Fe2CoPt2Ir3 (Pmm2)

This crystal was derived from Fe2CoPt2Ni3 (Pmm2; itself made from Ni3Fe by substitution) by replacing Ni by Ir.

Quantum ESPRESSO relaxed the cell in PBEsol, with GBRV 1.5 ultrasoft PBEsol pseudopotentials, cutoffs of 45 Ry for the orbitals and 360 Ry for the density, and Gaussian smearing of 0.1 eV. That geometry also served for r2SCAN (VASP). A copy was also relaxed with the machine-learned potential PET-OMat-S.

Computing times, on virtual CPUs of a shared server
Method | k-points | One run
PBEsol (Quantum ESPRESSO) | 10×9×5 | 5.3 min on 16 CPUs
r2SCAN (VASP) | 10×9×5 | not given
PET-OMat-S | n/a | under 1 s on 1 CPU
One run is the wall time to compute the 8-atom cell from scratch, at fixed geometry with those k-points, plus any analysis of its bands, orbitals and charges, which differs between methods.

The density of states is a broadened average over interpolated bands, and can be 20% or more from the value at the Fermi level itself. The spins were started parallel, and another order may lie lower.

Formation energy (eV/atom): PBEsol gives −0.043, PET-OMat-S gives −0.061
Spin moment per atom (μB): PBEsol gives 0.98, r2SCAN gives 1.13
Volume per atom (Å³): PBEsol gives 13.28, PET-OMat-S gives 13.70
Bulk modulus (GPa): PET-OMat-S gives 87
Density of states at E_F (states/eV per atom): PBEsol gives 1.01, r2SCAN gives 0.74

It has no band gap in PBEsol, and the states at the Fermi level are mainly Ir d and Fe d. Local-orbital PBE in the program CP2K has no result, as it didn't converge within the allowed steps.

At 0 K, PET-OMat-S finds no imaginary vibration in a supercell of 32 atoms.

The crystal is orthorhombic (Pmm2). Its primitive cell in extended XYZ format, in Å:
8
Lattice="3.8007 0 0 0 3.7178 0 0 0 7.5206" pbc="T T T"
Fe 0 0 0.065
Fe 0 0 3.693
Co 1.9 0 1.907
Ir 0 1.859 1.905
Ir 0 1.859 5.616
Ir 1.9 1.859 3.71
Pt 1.9 1.859 0.054
Pt 1.9 0 5.612